Orthorhombic ZrPd6Ga from first principles

This crystal was modelled from ZrPd6Ga (P4/mmm) by rearranging the Ga and Zr atoms into a pattern of space group Amm2.

Structure relaxed by r2SCAN in our DFT code. Also run on that structure: the hybrid HSE06 (our DFT code). Relaxed separately: PBEsol (our DFT code).

Computing times, on virtual CPUs of a shared AMD EPYC server
Method | k-points | One run
r2SCAN (our DFT code) | 6×4×6 | 5.7 min on 4 CPUs
r2SCAN (VASP) | 6×4×6 | not given
PBEsol (our DFT code) | 6×4×6 | 4.1 min on 2 CPUs
HSE06 (our DFT code) | 6×4×6 | 2.3 min on 16 CPUs
HISS (our DFT code) | 6×4×6 | 2.5 min on 16 CPUs
One run is the wall time to compute the 24-atom cell from scratch, at fixed geometry with those k-points, plus any analysis of its bands, orbitals and charges, which differs between methods.

HSE06 tends to make a metal's bands too wide and its moments too large, so a GGA is often nearer to measurement. The density of states is a broadened average over interpolated bands, and can be 20% or more from the value at the Fermi level itself.

The crystal is orthorhombic, Amm2 (No. 38), with a = 7.849 Å, b = 5.602 Å, c = 16.779 Å. Its sites are Ga 2b (1/2, 0, 0.0041), 2b (1/2, 0, 0.3352), 2a (0, 0, 0.9932); Zr 2b (1/2, 0, 0.6630), 2a (0, 0, 0.3345), 2a (0, 0, 0.6689); Pd 2a (0, 0, 0.4995), 2a (0, 0, 0.8344), 2a (0, 0, 0.1676), 2b (1/2, 0, 0.4994), 2b (1/2, 0, 0.8352), 2b (1/2, 0, 0.1641), 8f (0.253, 0.251, 0.4172), 8f (0.255, 0.248, 0.2510), 8f (0.247, 0.247, 0.0821).

At 0 K, the machine-learned potential PET-OMat-S finds no imaginary vibration in a supercell of 48 atoms. In r2SCAN another ordering, of space group Cmmm, lies 18 meV/atom lower.

Formation energy (eV/atom): r2SCAN gives −0.679, PBEsol gives −0.685
Volume per atom (Å³): r2SCAN gives 15.37, PBEsol gives 15.04
Density of states within 0.4 eV of E_F (states/eV per atom): r2SCAN gives 0.40, HSE06 gives 0.22, PBEsol gives 0.49

It has no band gap in r2SCAN. It has none in HSE06 or HISS either.